Relaxed structures: Al2SiO5

In Al2SiO5, one Si atom in 4 (site 2 of 2) was replaced by Fe or Sn. All runs used one cell of 32 atoms, in which the atoms and the lattice relaxed.

Fe substituting for Si (site 2 of 2) in Al2SiO5 (P-1), 1 in 4, spin-polarized, relaxed in HSE06 (VASP):
32
Lattice="5.5793 -0.0516 0.0236 1.3095 7.0271 0.0185 0.0154 2.2342 7.628" pbc="T T T"
O 0.582 2.133 0.399
O 3.551 2.077 0.515
Si 2.077 5.083 0.513
Al 2.034 0.925 0.68
O 4.697 6.532 1.195
O 2.116 6.571 1.215
O 2.091 3.977 1.727
O 4.805 4.081 2.118
Al 0.654 2.922 2.192
Al 3.465 2.711 2.269
O 1.936 1.542 2.393
Si 4.775 5.672 2.587
O 4.975 1.61 2.811
Al 1.974 7.173 2.979
O 6.112 6.001 3.461
O 3.49 6.082 3.523
O 3.438 3.026 4.097
O 0.711 3.277 4.085
Al 4.916 1.995 4.668
O 1.938 7.62 4.809
Fe 2.095 3.529 5.118
O 4.964 7.671 5.288
Al 6.212 6.311 5.424
Al 3.425 6.508 5.378
O 2.02 5.248 5.65
O 4.792 5.229 5.92
O 4.843 2.636 6.44
O 2.317 2.598 6.628
Si 4.843 4.126 7.14
Al 4.911 8.269 7.068
O 3.379 7.128 7.16
O 6.328 7.09 7.272

Fe substituting for Si (site 2 of 2) in Al2SiO5 (P-1), 1 in 4, spin-polarized, relaxed in PBEsol (VASP):
32
Lattice="5.5941 -0.0551 0.0205 1.3087 7.0354 0.0218 0.0098 2.2413 7.6475" pbc="T T T"
O 0.588 2.147 0.402
O 3.551 2.086 0.511
Si 2.081 5.088 0.517
Al 2.036 0.932 0.675
O 2.108 6.59 1.215
O 4.705 6.55 1.196
O 2.1 3.985 1.747
O 4.81 4.081 2.112
Al 0.653 2.932 2.201
Al 3.47 2.711 2.279
O 1.94 1.544 2.406
Si 4.778 5.677 2.594
O 4.984 1.602 2.812
Al 1.971 7.184 2.987
O 6.127 5.997 3.476
O 3.482 6.085 3.533
O 3.448 3.029 4.113
O 0.704 3.294 4.096
Al 4.935 2.004 4.681
O 1.941 7.631 4.829
Fe 2.099 3.54 5.131
O 4.968 7.683 5.295
Al 6.218 6.314 5.434
Al 3.428 6.517 5.39
O 2.019 5.251 5.681
O 4.791 5.232 5.918
O 4.859 2.627 6.462
O 2.319 2.603 6.635
Al 4.921 8.28 7.085
Si 4.849 4.132 7.153
O 3.388 7.137 7.18
O 6.331 7.083 7.289

Fe substituting for Si (site 2 of 2) in Al2SiO5 (P-1), 1 in 4, spin-polarized, relaxed in r2SCAN (VASP):
32
Lattice="5.5771 -0.0509 0.0195 1.3098 7.0217 0.0186 0.0101 2.2336 7.625" pbc="T T T"
O 0.585 2.136 0.4
O 3.544 2.08 0.507
Si 2.076 5.078 0.513
Al 2.032 0.927 0.678
O 4.698 6.533 1.192
O 2.111 6.57 1.212
O 2.091 3.976 1.734
O 4.801 4.077 2.104
Al 0.653 2.922 2.195
Al 3.462 2.71 2.267
O 1.936 1.541 2.397
Si 4.772 5.667 2.584
O 4.97 1.602 2.8
Al 1.972 7.169 2.977
O 6.112 5.991 3.461
O 3.482 6.073 3.519
O 3.446 3.033 4.092
O 0.696 3.278 4.081
Al 4.915 2 4.664
O 1.937 7.616 4.81
Fe 2.092 3.53 5.115
O 4.957 7.669 5.277
Al 6.205 6.307 5.416
Al 3.423 6.505 5.372
O 2.019 5.248 5.658
O 4.786 5.225 5.906
O 4.836 2.63 6.439
O 2.303 2.589 6.624
Si 4.836 4.125 7.131
Al 4.906 8.265 7.061
O 3.377 7.12 7.159
O 6.318 7.079 7.264

Sn substituting for Si (site 2 of 2) in Al2SiO5 (P-1), 1 in 4, relaxed in HSE06 (VASP):
32
Lattice="5.6162 -0.013 0.014 1.3672 7.1032 0.029 0.0178 2.2692 7.6601" pbc="T T T"
O 0.602 2.125 0.387
O 3.574 2.108 0.487
Si 2.144 5.139 0.534
Al 2.052 0.907 0.728
O 4.779 6.626 1.23
O 2.181 6.616 1.266
O 2.116 4.003 1.728
O 4.877 4.167 2.067
Al 3.52 2.755 2.229
Al 0.66 2.932 2.202
O 1.957 1.569 2.406
Si 4.853 5.739 2.616
O 5.007 1.615 2.749
Al 2.001 7.252 2.998
O 6.192 6.086 3.505
O 3.566 6.164 3.56
O 3.574 3.117 4.014
O 0.609 3.269 4.072
Al 4.941 2.063 4.623
O 1.982 7.74 4.821
Sn 2.135 3.615 5.14
O 5.027 7.818 5.324
Al 3.508 6.658 5.414
Al 6.304 6.481 5.481
O 2.132 5.446 5.723
O 4.898 5.35 5.964
O 4.812 2.741 6.429
O 2.254 2.562 6.739
Al 4.98 8.399 7.129
Si 4.889 4.215 7.165
O 3.461 7.215 7.224
O 6.434 7.259 7.295

Sn substituting for Si (site 2 of 2) in Al2SiO5 (P-1), 1 in 4, relaxed in PBEsol (VASP):
32
Lattice="5.6305 -0.0143 0.0099 1.3691 7.1177 0.0303 0.0117 2.2763 7.6832" pbc="T T T"
O 0.604 2.137 0.391
O 3.57 2.114 0.482
Si 2.153 5.148 0.535
Al 2.054 0.911 0.726
O 4.792 6.65 1.232
O 2.179 6.637 1.267
O 2.123 4.013 1.745
O 4.885 4.172 2.055
Al 3.524 2.76 2.234
Al 0.659 2.943 2.206
O 1.961 1.572 2.419
Si 4.861 5.749 2.622
O 5.014 1.617 2.754
Al 2.005 7.269 3.008
O 6.209 6.094 3.52
O 3.562 6.175 3.571
O 3.592 3.139 4.022
O 0.596 3.291 4.08
Al 4.952 2.066 4.64
O 1.987 7.76 4.841
Sn 2.137 3.624 5.155
O 5.034 7.837 5.332
Al 3.515 6.673 5.428
Al 6.315 6.489 5.491
O 2.138 5.461 5.76
O 4.9 5.361 5.966
O 4.819 2.737 6.447
O 2.241 2.55 6.757
Si 4.891 4.225 7.18
O 3.477 7.222 7.249
Al 4.99 8.415 7.15
O 6.442 7.264 7.31

Sn substituting for Si (site 2 of 2) in Al2SiO5 (P-1), 1 in 4, relaxed in r2SCAN (VASP):
32
Lattice="5.6137 -0.0153 0.0119 1.3637 7.1009 0.0305 0.014 2.2708 7.6619" pbc="T T T"
O 0.602 2.127 0.388
O 3.566 2.108 0.483
Si 2.142 5.135 0.535
Al 2.051 0.906 0.727
O 4.777 6.628 1.232
O 2.175 6.616 1.266
O 2.114 4.002 1.735
O 4.872 4.162 2.057
Al 3.514 2.752 2.229
Al 0.657 2.932 2.2
O 1.955 1.567 2.41
Si 4.849 5.734 2.616
O 5 1.609 2.746
Al 1.999 7.251 3
O 6.19 6.079 3.51
O 3.557 6.158 3.562
O 3.576 3.122 4.011
O 0.596 3.275 4.066
Al 4.936 2.06 4.624
O 1.979 7.743 4.827
Sn 2.129 3.619 5.14
O 5.019 7.817 5.321
Al 3.503 6.658 5.416
Al 6.296 6.478 5.481
O 2.128 5.452 5.739
O 4.89 5.348 5.958
O 4.808 2.736 6.43
O 2.245 2.554 6.742
Al 4.973 8.397 7.131
Si 4.881 4.215 7.164
O 3.46 7.21 7.23
O 6.423 7.252 7.295
